Relaxed structures: Ta5W

Films of Ta5W with (110) faces were cut to different thicknesses. Each has the bulk's composition, and bare surfaces. The in-plane lattice was held at the bulk's, and all atoms relaxed.

Ta5W (P4/mmm), relaxed in r2SCAN+SOC:
{"group": "P4/mmm", "cell": {"a": 3.268, "c": 9.905}, "sites": [["Ta", "1a", 0, 0, 0], ["Ta", "2g", 0, 0, 0.3412], ["Ta", "2h", 0.5, 0.5, 0.1674], ["W", "1d", 0.5, 0.5, 0.5]]}

The (110) surface of Ta5W (P4/mmm), 4.6 Å film, relaxed in r2SCAN:
12
Lattice="9.9018 0 0 0 4.6224 0 0 0 15.2942" pbc="T T F"
Ta 0 2.311 6.516
Ta 1.63 0 6.626
W 4.951 0 6.585
Ta 8.272 0 6.626
Ta 3.403 2.311 6.594
Ta 6.498 2.311 6.594
Ta 3.403 0 8.7
Ta 6.498 0 8.7
Ta 1.63 2.311 8.668
W 4.951 2.311 8.709
Ta 8.272 2.311 8.668
Ta 0 0 8.778

The (110) surface of Ta5W (P4/mmm), 4.6 Å film, relaxed in PBEsol:
12
Lattice="9.8401 0 0 0 4.5886 0 0 0 15.2942" pbc="T T F"
Ta 1.643 0 6.615
W 4.92 0 6.609
Ta 8.197 0 6.615
Ta 0 2.294 6.554
Ta 3.368 2.294 6.588
Ta 6.472 2.294 6.588
Ta 0 0 8.74
Ta 3.368 0 8.706
Ta 6.472 0 8.706
Ta 1.643 2.294 8.679
W 4.92 2.294 8.685
Ta 8.197 2.294 8.679

The (110) surface of Ta5W (P4/mmm), 4.6 Å film, relaxed in r2SCAN+SOC:
12
Lattice="9.9056 0 0 0 4.6215 0 0 0 15.2942" pbc="T T F"
Ta 0 2.311 6.515
Ta 1.632 0 6.627
W 4.953 0 6.588
Ta 8.273 0 6.627
Ta 3.403 2.311 6.59
Ta 6.503 2.311 6.59
Ta 3.403 0 8.704
Ta 6.503 0 8.704
Ta 1.632 2.311 8.667
W 4.953 2.311 8.706
Ta 8.273 2.311 8.667
Ta 0 0 8.779

The (110) surface of Ta5W (P4/mmm), 6.9 Å film, relaxed in r2SCAN:
18
Lattice="9.9018 0 0 0 4.6224 0 0 0 17.5885" pbc="T T F"
Ta 1.634 0 6.526
Ta 8.268 0 6.526
Ta 0 2.311 6.526
W 4.951 0 6.583
Ta 3.401 2.311 6.562
Ta 6.501 2.311 6.562
Ta 0 0 8.794
Ta 3.346 0 8.794
Ta 6.556 0 8.794
Ta 1.631 2.311 8.794
W 4.951 2.311 8.794
Ta 8.27 2.311 8.794
W 4.951 0 11.005
Ta 3.401 2.311 11.026
Ta 6.501 2.311 11.026
Ta 1.634 0 11.063
Ta 8.268 0 11.063
Ta 0 2.311 11.062

The (110) surface of Ta5W (P4/mmm), 6.9 Å film, relaxed in PBEsol:
18
Lattice="9.8401 0 0 0 4.5886 0 0 0 17.5885" pbc="T T F"
Ta 1.631 0 6.537
Ta 8.209 0 6.537
Ta 0 2.294 6.535
W 4.92 0 6.6
Ta 3.37 2.294 6.571
Ta 6.47 2.294 6.571
Ta 0 0 8.794
Ta 3.319 0 8.794
Ta 6.521 0 8.794
Ta 1.624 2.294 8.794
W 4.92 2.294 8.794
Ta 8.216 2.294 8.794
W 4.92 0 10.988
Ta 3.37 2.294 11.018
Ta 6.47 2.294 11.018
Ta 1.631 0 11.051
Ta 8.209 0 11.051
Ta 0 2.294 11.053

The (110) surface of Ta5W (P4/mmm), 6.9 Å film, relaxed in r2SCAN+SOC:
18
Lattice="9.9056 0 0 0 4.6215 0 0 0 17.5885" pbc="T T F"
Ta 1.638 0 6.531
Ta 8.267 0 6.531
Ta 0 2.311 6.525
W 4.953 0 6.584
Ta 3.401 2.311 6.562
Ta 6.505 2.311 6.562
Ta 0 0 8.794
Ta 3.348 0 8.794
Ta 6.557 0 8.794
Ta 1.635 2.311 8.794
W 4.953 2.311 8.794
Ta 8.271 2.311 8.794
W 4.953 0 11.005
Ta 3.401 2.311 11.027
Ta 6.505 2.311 11.027
Ta 1.638 0 11.057
Ta 8.267 0 11.057
Ta 0 2.311 11.063

The (110) surface of Ta5W (P4/mmm), 9.2 Å film, relaxed in r2SCAN+SOC:
24
Lattice="9.9056 0 0 0 4.6215 0 0 0 19.8828" pbc="T T F"
Ta 1.658 0 6.58
W 4.953 0 6.592
Ta 8.247 0 6.58
Ta 0 2.311 6.559
Ta 3.406 2.311 6.595
Ta 6.499 2.311 6.595
Ta 0 0 8.782
Ta 3.361 0 8.785
Ta 6.544 0 8.785
Ta 1.653 2.311 8.769
W 4.953 2.311 8.794
Ta 8.252 2.311 8.769
Ta 1.653 0 11.114
W 4.953 0 11.088
Ta 8.252 0 11.114
Ta 0 2.311 11.1
Ta 3.361 2.311 11.098
Ta 6.544 2.311 11.098
Ta 0 0 13.324
Ta 3.406 0 13.288
Ta 6.499 0 13.288
Ta 1.658 2.311 13.303
W 4.953 2.311 13.291
Ta 8.247 2.311 13.303
